Relaxed structures: Y3TaO7

In Y3TaO7, every Y atom was replaced by Al, Sc, La or Lu. Each began in the structure of Y3TaO7, and the atoms and the lattice relaxed within its symmetry.

La3TaO7 (C2221), held on the lattice of Y3TaO7, relaxed in PBEsol (VASP):
{"group": "C222_1", "cell": {"a": 7.466, "b": 10.438, "c": 7.398}, "sites": [["La", "4a", 0.0001, 0.5, 0], ["La", "8c", 0.2318, 0.23, 0.7499], ["O", "4b", 0, 0.06, 0.75], ["O", "4b", 0, 0.3677, 0.25], ["O", "4b", 0, 0.3693, 0.75], ["O", "8c", 0.1953, 0.1215, 0.4673], ["O", "8c", 0.1955, 0.1214, 0.0325], ["Ta", "4a", 0.0001, 0, 0]]}
